Relaxed structures: WAlO4

Biaxial strain was applied to WAlO4 in the (001) plane. Positive strain is tensile. The atoms and the rest of the lattice relaxed, so that the only stress is the imposed one.

WAlO4 (Cmmm), relaxed in LDA (VASP):
{"group": "Cmmm", "cell": {"a": 6.32, "b": 6.603, "c": 2.803}, "sites": [["Al", "2a", 0, 0, 0], ["O", "4h", 0.1985, 0, 0.5], ["O", "4i", 0, 0.2845, 0], ["W", "2c", 0, 0.5, 0.5]]}

WAlO4 (Cmmm), -2% biaxial strain in the (001) plane, relaxed in r2SCAN (our DFT code):
{"group": "Cmmm", "cell": {"a": 6.206, "b": 6.503, "c": 2.869}, "sites": [["Al", "2a", 0, 0, 0], ["O", "4h", 0.1971, 0, 0.5], ["O", "4i", 0, 0.2853, 0], ["W", "2c", 0, 0.5, 0.5]]}

WAlO4 (Cmmm), -2% biaxial strain in the (001) plane, relaxed in PBEsol (our DFT code):
{"group": "Cmmm", "cell": {"a": 6.22, "b": 6.516, "c": 2.859}, "sites": [["Al", "2a", 0, 0, 0], ["O", "4h", 0.1973, 0, 0.5], ["O", "4i", 0, 0.2855, 0], ["W", "2c", 0, 0.5, 0.5]]}

WAlO4 (Cmmm), -2% biaxial strain in the (001) plane, relaxed in LDA (VASP):
{"group": "Cmmm", "cell": {"a": 6.194, "b": 6.471, "c": 2.846}, "sites": [["Al", "2a", 0, 0, 0], ["O", "4h", 0.1963, 0, 0.5], ["O", "4i", 0, 0.2844, 0], ["W", "2c", 0, 0.5, 0.5]]}

WAlO4 (Cmmm), -2% biaxial strain in the (001) plane, relaxed in r2SCAN-L (VASP):
{"group": "Cmmm", "cell": {"a": 6.225, "b": 6.52, "c": 2.879}, "sites": [["Al", "2a", 0, 0, 0], ["O", "4h", 0.196, 0, 0.5], ["O", "4i", 0, 0.2841, 0], ["W", "2c", 0, 0.5, 0.5]]}

WAlO4 (Cmmm), -2% biaxial strain in the (001) plane, relaxed in HSE06 (our DFT code):
{"group": "Cmmm", "cell": {"a": 6.194, "b": 6.498, "c": 2.859}, "sites": [["Al", "2a", 0, 0, 0], ["O", "4h", 0.1976, 0, 0.5], ["O", "4i", 0, 0.2861, 0], ["W", "2c", 0, 0.5, 0.5]]}

WAlO4 (Cmmm), -1% biaxial strain in the (001) plane, relaxed in r2SCAN (our DFT code):
{"group": "Cmmm", "cell": {"a": 6.27, "b": 6.569, "c": 2.847}, "sites": [["Al", "2a", 0, 0, 0], ["O", "4h", 0.1982, 0, 0.5], ["O", "4i", 0, 0.2853, 0], ["W", "2c", 0, 0.5, 0.5]]}

WAlO4 (Cmmm), -1% biaxial strain in the (001) plane, relaxed in PBEsol (our DFT code):
{"group": "Cmmm", "cell": {"a": 6.284, "b": 6.582, "c": 2.837}, "sites": [["Al", "2a", 0, 0, 0], ["O", "4h", 0.1984, 0, 0.5], ["O", "4i", 0, 0.2856, 0], ["W", "2c", 0, 0.5, 0.5]]}

WAlO4 (Cmmm), -1% biaxial strain in the (001) plane, relaxed in LDA (VASP):
{"group": "Cmmm", "cell": {"a": 6.257, "b": 6.537, "c": 2.823}, "sites": [["Al", "2a", 0, 0, 0], ["O", "4h", 0.1974, 0, 0.5], ["O", "4i", 0, 0.2843, 0], ["W", "2c", 0, 0.5, 0.5]]}

WAlO4 (Cmmm), -1% biaxial strain in the (001) plane, relaxed in r2SCAN-L (VASP):
{"group": "Cmmm", "cell": {"a": 6.288, "b": 6.586, "c": 2.856}, "sites": [["Al", "2a", 0, 0, 0], ["O", "4h", 0.1971, 0, 0.5], ["O", "4i", 0, 0.2841, 0], ["W", "2c", 0, 0.5, 0.5]]}

WAlO4 (Cmmm), -1% biaxial strain in the (001) plane, relaxed in HSE06 (our DFT code):
{"group": "Cmmm", "cell": {"a": 6.257, "b": 6.564, "c": 2.838}, "sites": [["Al", "2a", 0, 0, 0], ["O", "4h", 0.1987, 0, 0.5], ["O", "4i", 0, 0.2862, 0], ["W", "2c", 0, 0.5, 0.5]]}

WAlO4 (Cmmm), +1% biaxial strain in the (001) plane, relaxed in r2SCAN (our DFT code):
{"group": "Cmmm", "cell": {"a": 6.396, "b": 6.702, "c": 2.81}, "sites": [["Al", "2a", 0, 0, 0], ["O", "4h", 0.2, 0, 0.5], ["O", "4i", 0, 0.286, 0], ["W", "2c", 0, 0.5, 0.5]]}

WAlO4 (Cmmm), +1% biaxial strain in the (001) plane, relaxed in PBEsol (our DFT code):
{"group": "Cmmm", "cell": {"a": 6.411, "b": 6.715, "c": 2.801}, "sites": [["Al", "2a", 0, 0, 0], ["O", "4h", 0.2002, 0, 0.5], ["O", "4i", 0, 0.2864, 0], ["W", "2c", 0, 0.5, 0.5]]}

WAlO4 (Cmmm), +1% biaxial strain in the (001) plane, relaxed in LDA (VASP):
{"group": "Cmmm", "cell": {"a": 6.384, "b": 6.669, "c": 2.785}, "sites": [["Al", "2a", 0, 0, 0], ["O", "4h", 0.1994, 0, 0.5], ["O", "4i", 0, 0.2849, 0], ["W", "2c", 0, 0.5, 0.5]]}

WAlO4 (Cmmm), +1% biaxial strain in the (001) plane, relaxed in r2SCAN-L (VASP):
{"group": "Cmmm", "cell": {"a": 6.415, "b": 6.72, "c": 2.818}, "sites": [["Al", "2a", 0, 0, 0], ["O", "4h", 0.1989, 0, 0.5], ["O", "4i", 0, 0.2846, 0], ["W", "2c", 0, 0.5, 0.5]]}

WAlO4 (Cmmm), +1% biaxial strain in the (001) plane, relaxed in HSE06 (our DFT code):
{"group": "Cmmm", "cell": {"a": 6.383, "b": 6.697, "c": 2.803}, "sites": [["Al", "2a", 0, 0, 0], ["O", "4h", 0.2004, 0, 0.5], ["O", "4i", 0, 0.2872, 0], ["W", "2c", 0, 0.5, 0.5]]}

WAlO4 (Cmmm), +2% biaxial strain in the (001) plane, relaxed in r2SCAN (our DFT code):
{"group": "Cmmm", "cell": {"a": 6.46, "b": 6.768, "c": 2.794}, "sites": [["Al", "2a", 0, 0, 0], ["O", "4h", 0.2007, 0, 0.5], ["O", "4i", 0, 0.2867, 0], ["W", "2c", 0, 0.5, 0.5]]}

WAlO4 (Cmmm), +2% biaxial strain in the (001) plane, relaxed in PBEsol (our DFT code):
{"group": "Cmmm", "cell": {"a": 6.474, "b": 6.781, "c": 2.786}, "sites": [["Al", "2a", 0, 0, 0], ["O", "4h", 0.2009, 0, 0.5], ["O", "4i", 0, 0.2871, 0], ["W", "2c", 0, 0.5, 0.5]]}

WAlO4 (Cmmm), +2% biaxial strain in the (001) plane, relaxed in LDA (VASP):
{"group": "Cmmm", "cell": {"a": 6.447, "b": 6.735, "c": 2.769}, "sites": [["Al", "2a", 0, 0, 0], ["O", "4h", 0.2002, 0, 0.5], ["O", "4i", 0, 0.2855, 0], ["W", "2c", 0, 0.5, 0.5]]}

WAlO4 (Cmmm), +2% biaxial strain in the (001) plane, relaxed in r2SCAN-L (VASP):
{"group": "Cmmm", "cell": {"a": 6.479, "b": 6.786, "c": 2.802}, "sites": [["Al", "2a", 0, 0, 0], ["O", "4h", 0.1996, 0, 0.5], ["O", "4i", 0, 0.2852, 0], ["W", "2c", 0, 0.5, 0.5]]}

WAlO4 (Cmmm), +2% biaxial strain in the (001) plane, relaxed in HSE06 (our DFT code):
{"group": "Cmmm", "cell": {"a": 6.446, "b": 6.763, "c": 2.788}, "sites": [["Al", "2a", 0, 0, 0], ["O", "4h", 0.2011, 0, 0.5], ["O", "4i", 0, 0.2881, 0], ["W", "2c", 0, 0.5, 0.5]]}

WAlO4 (Cmmm), +2% biaxial strain in the (001) plane, other dimensions held, relaxed in r2SCAN (our DFT code):
{"group": "Cmmm", "cell": {"a": 6.46, "b": 6.768, "c": 2.827}, "sites": [["Al", "2a", 0, 0, 0], ["O", "4h", 0.2005, 0, 0.5], ["O", "4i", 0, 0.2876, 0], ["W", "2c", 0, 0.5, 0.5]]}

WAlO4 (Cmmm), +2% biaxial strain in the (001) plane, other dimensions held, relaxed in PBEsol (our DFT code):
{"group": "Cmmm", "cell": {"a": 6.474, "b": 6.781, "c": 2.818}, "sites": [["Al", "2a", 0, 0, 0], ["O", "4h", 0.2007, 0, 0.5], ["O", "4i", 0, 0.2881, 0], ["W", "2c", 0, 0.5, 0.5]]}

WAlO4 (Cmmm), +2% biaxial strain in the (001) plane, other dimensions held, relaxed in LDA (VASP):
{"group": "Cmmm", "cell": {"a": 6.447, "b": 6.735, "c": 2.803}, "sites": [["Al", "2a", 0, 0, 0], ["O", "4h", 0.1999, 0, 0.5], ["O", "4i", 0, 0.2866, 0], ["W", "2c", 0, 0.5, 0.5]]}

WAlO4 (Cmmm), +2% biaxial strain in the (001) plane, other dimensions held, relaxed in r2SCAN-L (VASP):
{"group": "Cmmm", "cell": {"a": 6.479, "b": 6.786, "c": 2.836}, "sites": [["Al", "2a", 0, 0, 0], ["O", "4h", 0.1994, 0, 0.5], ["O", "4i", 0, 0.2862, 0], ["W", "2c", 0, 0.5, 0.5]]}

WAlO4 (Cmmm), +2% biaxial strain in the (001) plane, other dimensions held, relaxed in HSE06 (our DFT code):
{"group": "Cmmm", "cell": {"a": 6.446, "b": 6.763, "c": 2.819}, "sites": [["Al", "2a", 0, 0, 0], ["O", "4h", 0.2009, 0, 0.5], ["O", "4i", 0, 0.289, 0], ["W", "2c", 0, 0.5, 0.5]]}
